Monoclinic H2MgHgO2F2 from first principles

This crystal was modelled from HCdOF (Pmn21) by replacing Cd by Mg, then replacing 50% of the Mg by Hg in an ordered pattern.

Method
VASP relaxed the cell in r2SCAN, with PBE PAW potentials (H, O, F, Mg, Hg), a 520 eV cutoff, Gaussian smearing of 0.02 eV. That geometry also served for the hybrid HSE06 (VASP). A copy was also relaxed with PBEsol (VASP).

Computing times, on virtual CPUs of a shared Intel Xeon server
Method | k-points | One run
r2SCAN (VASP) | 9×6×6 | not given
PBEsol (VASP) | 9×6×6 | not given
r2SCAN-L (VASP) | 9×6×6 | not given
SCAN (GPAW) | 9×6×6 | 10 min on 6 CPUs
DD-r2SCANH (VASP) | 5×3×4 | not given
HSE06 (VASP) | 5×4×4 | not given
One run is the wall time to compute the 8-atom cell from scratch, at fixed geometry with those k-points, plus any analysis of its bands, orbitals and charges, which differs between methods. One run of DD-r2SCANH (VASP) leaves out the run for its permittivity. Semilocal runs correct the energies, forces and stresses of HSE06 (VASP) for a coarse k-mesh, and a single run's time leaves them out.

Spin-orbit coupling is left out of the properties listed below, though the crystal holds Hg. The HSE06 k-mesh is coarse, which can put its gap about 0.05 eV off.

Structure
The crystal is monoclinic (Pm). Its primitive cell in fractional coordinates:
a, b, c = 3.215, 5.405, 4.821 Å; α, β, γ = 89.34°, 90°, 90°
H 0 0.7574 0.9075
H 0.5 0.2304 0.4459
O 0 0.8629 0.7415
O 0.5 0.1005 0.3057
F 0 0.6355 0.2563
F 0.5 0.4377 0.7032
Hg 0 0.2164 0.9916
Mg 0.5 0.7592 0.4918

Mg has 3 F at 2.00 to 2.08 and 3 O at 2.04 to 2.09 Å; Hg has 3 F at 2.43 to 2.61 and 3 O at 2.27 to 2.29 Å.

Properties
Band gap (eV): r2SCAN gives 1.85, HSE06 gives 3.05, PBEsol gives 1.33
Formation energy (eV/atom): r2SCAN gives −1.855, PBEsol gives −1.757
Volume per atom (Å³): r2SCAN gives 10.47, PBEsol gives 10.46
Mean static permittivity: PBEsol gives 9.3
Bulk modulus (GPa): r2SCAN gives 84, PBEsol gives 78
Harmonic-mean electron mass (m_e): r2SCAN gives 0.460, HSE06 gives 0.474, PBEsol gives 0.424

In r2SCAN the gap is indirect; the valence edge is mainly O p and Hg d. The hybrid DD-r2SCANH in the program VASP disagrees on the band gap, giving 4.57 eV.

Stability
At 0 K, PBEsol finds no imaginary vibration at the zone centre.